Computed properties of RuAuF6 (R-3)

The starting structure is a calculated one from the Alexandria database (agm002362977).

PBEsol: plane-wave DFT (VASP), gave the structure
HSE06: hybrid DFT (VASP), at the PBEsol geometry
MACE-MPA-0: machine-learned potential, relaxed for itself

Computing times, on virtual CPUs of a shared Intel Xeon server
Method | k-points | One run
PBEsol (VASP) | 9×9×9 | not given
r2SCAN (GPAW) | 9×9×9 | 11 min on 8 CPUs
TM (VASP) | 9×9×9 | not given
HSE06 (VASP) | 5×5×5 | not given
MACE-MPA-0 | n/a | under 1 s on 1 CPU
One run is the wall time to compute the 8-atom cell from scratch, at fixed geometry with those k-points, plus any analysis of its bands, orbitals and charges, which differs between methods.

The spins were started parallel, and another order may lie lower.

data_RuAuF6
_symmetry_space_group_name_H-M 'R-3'
_symmetry_Int_Tables_number 148
_cell_length_a 5.193
_cell_length_b 5.193
_cell_length_c 14.781
_cell_angle_alpha 90
_cell_angle_beta 90
_cell_angle_gamma 120
loop_
_atom_site_label
_atom_site_fract_x
_atom_site_fract_y
_atom_site_fract_z
F1 0.0294 0.3772 0.0918
Ru1 0 0 0.5
Au1 0 0 0

Ru has 6 F at 1.90 Å; Au has 6 F at 2.32 Å.

At 0 K, MACE-MPA-0 finds it unstable against strain.

Method | Band gap (eV) | Formation energy (eV/atom) | Spin moment per atom (μB) | Volume per atom (Å³)
PBEsol | 0.14 | −1.370 | 0.37 | 14.38
HSE06 | 0.62 | n/a | 0.38 | n/a
MACE-MPA-0 | n/a | n/a | n/a | 15.64

The PBEsol gap is so narrow that the bands may be crossed or inverted. Local-orbital LDA in the program SIESTA disagrees on the volume per atom, giving 12.30 Å³. TASK in the program GPAW has no result, as it didn't converge within the allowed steps.